Relaxed structures: Bi4P3Se

In Bi4P3Se, a fraction x of the Bi atoms was replaced by Sb. Every composition used one cell of 16 atoms with 8 of these sites, and the atoms and the lattice relaxed.

Bi4P3Se (Pm), relaxed in PBEsol (our DFT code) (doubtful):
{"group": "Pm", "cell": {"a": 7.237, "b": 3.968, "c": 7.391, "beta": 106.52}, "sites": [["Bi", "1a", 0.4906, 0, 0.9965], ["Bi", "1a", 0.9801, 0, 0.5094], ["Bi", "1b", 0.5171, 0.5, 0.524], ["Bi", "1b", 0.9942, 0.5, 0.9992], ["P", "1a", 0.7501, 0, 0.7781], ["P", "1b", 0.259, 0.5, 0.795], ["P", "1b", 0.7594, 0.5, 0.2986], ["Se", "1a", 0.2499, 0, 0.2817]]}

Bi4P3Se (Pm), relaxed in r2SCAN (VASP):
{"group": "Pm", "cell": {"a": 7.252, "b": 3.993, "c": 7.693, "beta": 105.87}, "sites": [["Bi", "1a", 0.4899, 0, 0.987], ["Bi", "1a", 0.9818, 0, 0.5016], ["Bi", "1b", 0.5194, 0.5, 0.5216], ["Bi", "1b", 0.9947, 0.5, 0.9939], ["P", "1a", 0.7456, 0, 0.7775], ["P", "1b", 0.2614, 0.5, 0.8054], ["P", "1b", 0.7635, 0.5, 0.3123], ["Se", "1a", 0.2442, 0, 0.2832]]}

Bi4P3Se (Pm), relaxed in HSE06 (our DFT code):
{"group": "Pm", "cell": {"a": 7.213, "b": 3.965, "c": 7.667, "beta": 105.77}, "sites": [["Bi", "1a", 0.5205, 0, 0.5225], ["Bi", "1a", 0.9954, 0, 0.9949], ["Bi", "1b", 0.4894, 0.5, 0.9864], ["Bi", "1b", 0.9818, 0.5, 0.5007], ["P", "1a", 0.261, 0, 0.8048], ["P", "1a", 0.7634, 0, 0.3117], ["P", "1b", 0.7453, 0.5, 0.7782], ["Se", "1b", 0.2436, 0.5, 0.2833]]}

Bi7SbP6Se2 (Cm), relaxed in r2SCAN (VASP):
{"group": "Cm", "cell": {"a": 14.348, "b": 7.993, "c": 8.987, "beta": 123.94}, "sites": [["Bi", "2a", 0.4955, 0.5, 0.4702], ["Bi", "2a", 0.4984, 0, 0.9982], ["Bi", "2a", 0.4996, 0, 0.4946], ["Bi", "4b", 0.2381, 0.2515, 0.4981], ["Bi", "4b", 0.2498, 0.2496, 0.01], ["P", "2a", 0.2231, 0, 0.6842], ["P", "2a", 0.2244, 0.5, 0.6911], ["P", "2a", 0.2252, 0, 0.195], ["P", "2a", 0.2265, 0.5, 0.1894], ["P", "4b", 0.4876, 0.2611, 0.2175], ["Sb", "2a", 0.0067, 0, 0.0283], ["Se", "4b", 0.4838, 0.2437, 0.7165]]}

Bi7SbP6Se2 (Cm), relaxed in HSE06 (our DFT code):
{"group": "Cm", "cell": {"a": 14.228, "b": 7.945, "c": 8.963, "beta": 123.75}, "sites": [["Bi", "2a", 0.0003, 0.5, 0.5049], ["Bi", "2a", 0.0021, 0.5, 0.0041], ["Bi", "2a", 0.0045, 0, 0.5321], ["Bi", "4b", 0.2496, 0.2504, 0.9884], ["Bi", "4b", 0.2613, 0.2486, 0.5005], ["P", "2a", 0.2736, 0, 0.8099], ["P", "2a", 0.2742, 0.5, 0.804], ["P", "2a", 0.2747, 0, 0.3078], ["P", "2a", 0.2768, 0.5, 0.3152], ["P", "4b", 0.0132, 0.2384, 0.7841], ["Sb", "2a", 0.4937, 0.5, 0.9725], ["Se", "4b", 0.017, 0.257, 0.2841]]}

Bi3Sb5P6Se2 (Cm), relaxed in r2SCAN (VASP) (doubtful: it relaxed to a cell whose proportions differ from the given one's by over 8%):
{"group": "Cm", "cell": {"a": 14.149, "b": 7.748, "c": 9.155, "beta": 124.49}, "sites": [["Bi", "2a", 0.4942, 0.5, 0.4706], ["Bi", "2a", 0.4951, 0, 0.9977], ["Bi", "2a", 0.4968, 0, 0.4871], ["P", "2a", 0.2267, 0, 0.6768], ["P", "2a", 0.228, 0, 0.1898], ["P", "2a", 0.2287, 0.5, 0.684], ["P", "2a", 0.2288, 0.5, 0.1851], ["P", "4b", 0.4824, 0.2564, 0.2167], ["Sb", "2a", 0.0017, 0, 0.022], ["Sb", "4b", 0.2441, 0.2516, 0.5072], ["Sb", "4b", 0.2543, 0.25, 0.0211], ["Se", "4b", 0.4782, 0.2479, 0.7161]]}

Bi3Sb5P6Se2 (Cm), relaxed in HSE06 (our DFT code) (doubtful: it relaxed to a cell whose proportions differ from the given one's by over 8%):
{"group": "Cm", "cell": {"a": 13.994, "b": 7.694, "c": 9.15, "beta": 123.89}, "sites": [["Bi", "2a", 0.4934, 0.5, 0.4668], ["Bi", "2a", 0.4942, 0, 0.9942], ["Bi", "2a", 0.4971, 0, 0.4889], ["P", "2a", 0.225, 0, 0.6748], ["P", "2a", 0.2271, 0.5, 0.1833], ["P", "2a", 0.2279, 0, 0.1906], ["P", "2a", 0.2283, 0.5, 0.684], ["P", "4b", 0.4824, 0.2568, 0.2161], ["Sb", "2a", 0.0021, 0, 0.0239], ["Sb", "4b", 0.2454, 0.2517, 0.509], ["Sb", "4b", 0.2553, 0.2497, 0.023], ["Se", "4b", 0.4784, 0.2468, 0.7161]]}

BiSb7P6Se2 (Cm), relaxed in r2SCAN (VASP) (doubtful: it relaxed to a cell whose proportions differ from the given one's by over 8%):
{"group": "Cm", "cell": {"a": 13.805, "b": 7.759, "c": 9.065, "beta": 122.76}, "sites": [["Bi", "2a", 0.4974, 0, 0.4918], ["P", "2a", 0.2141, 0, 0.6636], ["P", "2a", 0.2181, 0.5, 0.174], ["P", "2a", 0.228, 0.5, 0.683], ["P", "2a", 0.2285, 0, 0.1908], ["P", "4b", 0.4846, 0.2611, 0.2261], ["Sb", "2a", 0.0037, 0, 0.0277], ["Sb", "2a", 0.493, 0.5, 0.4535], ["Sb", "2a", 0.496, 0, 0.9879], ["Sb", "4b", 0.2474, 0.2525, 0.5078], ["Sb", "4b", 0.2576, 0.2492, 0.0218], ["Se", "4b", 0.48, 0.2418, 0.7257]]}

Sb4P3Se (Pm), relaxed in PBEsol (our DFT code):
{"group": "Pm", "cell": {"a": 7.001, "b": 3.824, "c": 7.206, "beta": 106.28}, "sites": [["P", "1a", 0.7511, 0, 0.7771], ["P", "1b", 0.2589, 0.5, 0.7977], ["P", "1b", 0.7596, 0.5, 0.3035], ["Sb", "1a", 0.4902, 0, 0.9941], ["Sb", "1a", 0.9793, 0, 0.5092], ["Sb", "1b", 0.5178, 0.5, 0.5234], ["Sb", "1b", 0.9923, 0.5, 0.9946], ["Se", "1a", 0.2512, 0, 0.2826]]}

Sb4P3Se (Pm), relaxed in r2SCAN (VASP):
{"group": "Pm", "cell": {"a": 6.95, "b": 3.861, "c": 7.637, "beta": 105.2}, "sites": [["P", "1a", 0.2592, 0, 0.806], ["P", "1a", 0.766, 0, 0.3222], ["P", "1b", 0.7453, 0.5, 0.7763], ["Sb", "1a", 0.5213, 0, 0.5247], ["Sb", "1a", 0.9909, 0, 0.9886], ["Sb", "1b", 0.4874, 0.5, 0.9778], ["Sb", "1b", 0.985, 0.5, 0.499], ["Se", "1b", 0.2453, 0.5, 0.2877]]}

Sb4P3Se (Pm), relaxed in HSE06 (our DFT code) (doubtful: it relaxed to a cell whose proportions differ from the given one's by over 8%):
{"group": "Pm", "cell": {"a": 6.868, "b": 3.823, "c": 7.695, "beta": 104.95}, "sites": [["P", "1a", 0.2584, 0, 0.8061], ["P", "1a", 0.7652, 0, 0.3231], ["P", "1b", 0.7473, 0.5, 0.7777], ["Sb", "1a", 0.5206, 0, 0.5252], ["Sb", "1a", 0.9899, 0, 0.9886], ["Sb", "1b", 0.4868, 0.5, 0.9758], ["Sb", "1b", 0.985, 0.5, 0.4974], ["Se", "1b", 0.2471, 0.5, 0.2886]]}
